Cs3Nb2BiO9 (P-3m1)

Cs3Nb2BiO9 was built from K3Nb2BiO9 (P-3m1) by replacing K by Cs.

How was it computed?
HSE06: hybrid DFT (our DFT code), gave the structure
r2SCAN: meta-GGA DFT (our DFT code), relaxed for itself
MACE-MPA-0: machine-learned potential, relaxed for itself

Computing times, on virtual CPUs of a shared AMD EPYC server
Method | k-points | One run
HSE06 (our DFT code) | 6×6×4 | 40 s on 6 CPUs
HSE06 (VASP) | 4×4×3 | not given
r2SCAN (our DFT code) | 6×6×4 | 42 s on 1 CPU
LAK (VASP) | 6×6×4 | not given
B3PW91 (VASP) | 3×3×2 | not given
MACE-MPA-0 | n/a | under 1 s on 1 CPU
One run is the wall time to compute the 15-atom cell from scratch, at fixed geometry with those k-points, plus any analysis of its bands, orbitals and charges, which differs between methods. Semilocal runs correct the energies, forces and stresses of HSE06 (VASP) for a coarse k-mesh, and a single run's time leaves them out.

A machine-learned potential finds that this structure, once disturbed, distorts and gains at least 135 meV per atom. Spin-orbit coupling is left out of the properties listed below, though the crystal holds Bi.

Where are the atoms?
The crystal is trigonal (P-3m1). Its primitive cell in fractional coordinates:
a, b, c = 5.87, 5.87, 7.19 Å; α, β, γ = 90°, 90°, 120°
O 0.5 0 0
O 0 0.5 0
O 0.5 0.5 0
O 0.1729 0.8271 0.6756
O 0.8271 0.1729 0.3244
O 0.1729 0.3458 0.6756
O 0.8271 0.6542 0.3244
O 0.6542 0.8271 0.6756
O 0.3458 0.1729 0.3244
Cs 0 0 0
Cs 0.3333 0.6667 0.3349
Cs 0.6667 0.3333 0.6651
Nb 0.3333 0.6667 0.839
Nb 0.6667 0.3333 0.161
Bi 0 0 0.5

What does the calculation predict?
Band gap (eV): HSE06 gives 1.70, r2SCAN gives 0.60
Formation energy (eV/atom): HSE06 gives −1.800, r2SCAN gives −2.026, MACE-MPA-0 gives −1.949
Volume per atom (Å³): HSE06 gives 14.30, r2SCAN gives 14.58, MACE-MPA-0 gives 15.83
Bulk modulus (GPa): MACE-MPA-0 gives 59

In HSE06 the gap is nearly direct. PBEsol in our DFT code disagrees on the bulk modulus, giving 144 GPa. Local-orbital optB88-vdW in the program SIESTA disagrees on the band gap, giving 0.00 eV.

What is known of its stability?
At 0 K, PBEsol in our DFT code finds it unstable, with imaginary vibration at the zone centre (down to 181i cm⁻¹).